Relaxed structures: AgWO3

In AgWO3, every W atom was replaced by Nb, Mo or Ta. Each began in the structure of AgWO3, and the atoms and the lattice relaxed within its symmetry.

AgNbO3 (Pm-3m), held on the lattice of AgWO3, relaxed in PBEsol (VASP):
{"group": "Pm-3m", "cell": {"a": 3.895}, "sites": [["Ag", "1b", 0.5, 0.5, 0.5], ["Nb", "1a", 0, 0, 0], ["O", "3d", 0, 0, 0.5]]}
